Trigonal Ru2Co3Rh from first principles

Ru2Co3Rh was derived from RuCo2 (P-3m1; itself made from Co by substitution) by replacing 25% of the Co by Rh in an ordered pattern. Its cell repeats the parent's along one axis only, so it is a superlattice, whose gap and energy can be far from those of a well-mixed alloy.

The geometry is from PBEsol (VASP, 450 eV cutoff) under symmetry constraints. Values from the machine-learned potential PET-OMat-S follow a separate relaxation.

Computing times, on virtual CPUs of a shared server
Method | k-points | One run
PBEsol (VASP) | 16×16×3 | 4.4 min on 2 CPUs
PET-OMat-S | n/a | under 1 s on 1 CPU
One run is the wall time to compute the 6-atom cell from scratch, at fixed geometry with those k-points, plus any analysis of its bands, orbitals and charges, which differs between methods.

The density of states is a broadened average over interpolated bands, and can be 20% or more from the value at the Fermi level itself. Bulk Ru2Co3Rh was computed with parallel spins. At its relaxed geometry under PBEsol, one antiparallel start ends about 80 meV per magnetic atom higher, and no other order was tried.

data_Ru2Co3Rh
_symmetry_space_group_name_H-M 'P3m1'
_symmetry_Int_Tables_number 156
_cell_length_a 2.592
_cell_length_b 2.592
_cell_length_c 12.389
_cell_angle_alpha 90
_cell_angle_beta 90
_cell_angle_gamma 120
loop_
_atom_site_label
_atom_site_fract_x
_atom_site_fract_y
_atom_site_fract_z
Rh1 0.3333 0.6667 0.3301
Co1 0.3333 0.6667 0.8292
Co2 0.6667 0.3333 0.161
Co3 0.6667 0.3333 0.6741
Ru1 0 0 0.9973
Ru2 0 0 0.5083

Property | PBEsol | PET-OMat-S
Formation energy (eV/atom) | 0.159 | 0.156
Spin moment per atom (μB) | 0.65 | n/a
Volume per atom (Å³) | 12.01 | 12.56
Bulk modulus (GPa) | n/a | 203
Density of states within 0.4 eV of E_F (states/eV per atom) | 1.37 | n/a

It has no band gap in PBEsol, and the states at the Fermi level are mainly Co d and Ru d.

At 0 K, PET-OMat-S finds no imaginary vibration at the zone centre. In PBEsol it is unstable against its elements.